Computed properties of NbRuFe4 (F-43m)

NbRuFe4 was modelled from TaRuNi4 (F-43m) by replacing Ni by Fe, then replacing Ta by Nb.

Our DFT code relaxed the cell in r2SCAN, with our DFT code's soft PAW datasets, plane waves to 500 eV, Gaussian smearing of 0.1 eV. A copy was also relaxed with PBEsol (our DFT code) and the machine-learned potential MACE-MPA-0.

Computing times, on virtual CPUs of a shared AMD EPYC server
Method | k-points | One run
r2SCAN (our DFT code) | 10×10×10 | 89 s on 1 CPU
PBEsol (our DFT code) | 10×10×10 | 43 s on 1 CPU
TPSS (VASP) | 10×10×10 | not given
TM (VASP) | 10×10×10 | not given
MACE-MPA-0 | n/a | under 1 s on 1 CPU
PBEsol+DMFT (w2dynamics) | 16×16×16 | not given
One run is the wall time to compute the 6-atom cell from scratch, at fixed geometry with those k-points, plus any analysis of its bands, orbitals and charges, which differs between methods. DMFT's k-points and times are for primitive cells, which can have fewer atoms, and one run covers its bands and all the iterations of its loop.

r2SCAN tends to overstate a metal's moments. Bulk NbRuFe4 was computed with parallel spins. At its relaxed geometry under PBEsol, the lower of two antiparallel starts ends within 15 meV per magnetic atom, so the true order is left open. That test may not hold for r2SCAN, which finds much larger moments.

The crystal is cubic (F-43m). Its primitive cell in JSON:
{"lattice_angstrom": [[0.0, 3.4063, 3.4063], [3.4063, 0.0, 3.4063], [3.4063, 3.4063, 0.0]], "species": ["Fe", "Fe", "Fe", "Fe", "Ru", "Nb"], "fractional": [[0.3752, 0.8743, 0.3752], [0.3752, 0.3752, 0.8743], [0.3752, 0.3752, 0.3752], [0.8743, 0.3752, 0.3752], [0.75, 0.75, 0.75], [0.0, 0.0, 0.0]]}

Formation energy (eV/atom): r2SCAN gives −0.034, PBEsol gives −0.102, MACE-MPA-0 gives −0.076
Spin moment per atom (μB): r2SCAN gives 1.86, PBEsol gives 0.96
Volume per atom (Å³): r2SCAN gives 13.17, PBEsol gives 11.99, MACE-MPA-0 gives 12.90
Bulk modulus (GPa): PBEsol gives 230, MACE-MPA-0 gives 153

It has no band gap in r2SCAN, and the states at the Fermi level are mainly Fe d and Nb d. Dynamical mean-field theory (PBEsol+DMFT in w2dynamics; U = 6.6 eV and J = 0.82 eV on Fe d; U = 3 eV and J = 0.48 eV on Nb d; U = 4.7 eV and J = 0.62 eV on Ru d) describes the paramagnet at 600 K. Such results depend on U and J. The paramagnet is a metal whose quasiparticles are damped, so its mass enhancement is rough. It has a mass enhancement of 2.9 and unscreened d moments of up to 1.3 μB.

At 0 K, r2SCAN finds no imaginary vibration at the zone centre.